Relaxed structures: BPO4

In BPO4, every B atom was replaced by Al or Ga. Each began in the structure of BPO4, and the atoms and the lattice relaxed within its symmetry.

BPO4 (P3121), relaxed in LDA (VASP):
{"group": "P3_121", "cell": {"a": 4.437, "c": 9.884}, "sites": [["B", "3a", 0, 0.4631, "2/3"], ["O", "6c", 0.117, 0.7129, 0.7776], ["O", "6c", 0.131, 0.7254, 0.2832], ["P", "3b", 0, 0.4626, "1/6"]]}

BPO4 (P3121), relaxed in PBE+D3 (CP2K):
{"group": "P3_121", "cell": {"a": 4.499, "c": 10.012}, "sites": [["B", "3a", 0, 0.4657, "2/3"], ["O", "6c", 0.119, 0.7171, 0.7772], ["O", "6c", 0.1322, 0.7283, 0.2823], ["P", "3b", 0, 0.4648, "1/6"]]}

AlPO4 (P3121), relaxed in LDA (VASP):
{"group": "P3_121", "cell": {"a": 4.892, "c": 10.867}, "sites": [["Al", "3a", 0, 0.4609, "2/3"], ["O", "6c", 0.1134, 0.6979, 0.2725], ["O", "6c", 0.1437, 0.7332, 0.7866], ["P", "3b", 0, 0.4597, "1/6"]]}

GaPO4 (P3121), relaxed in LDA (VASP):
{"group": "P3_121", "cell": {"a": 4.831, "c": 10.962}, "sites": [["Ga", "3a", 0, 0.4515, "2/3"], ["O", "6c", 0.0805, 0.6731, 0.277], ["O", "6c", 0.1221, 0.7194, 0.7972], ["P", "3b", 0, 0.4498, "1/6"]]}

GaPO4 (P3121), relaxed in PBE+D3 (CP2K):
{"group": "P3_121", "cell": {"a": 4.899, "c": 11.176}, "sites": [["Ga", "3a", 0, 0.4529, "2/3"], ["O", "6c", 0.0765, 0.6736, 0.2765], ["O", "6c", 0.1247, 0.7203, 0.7985], ["P", "3b", 0, 0.4528, "1/6"]]}
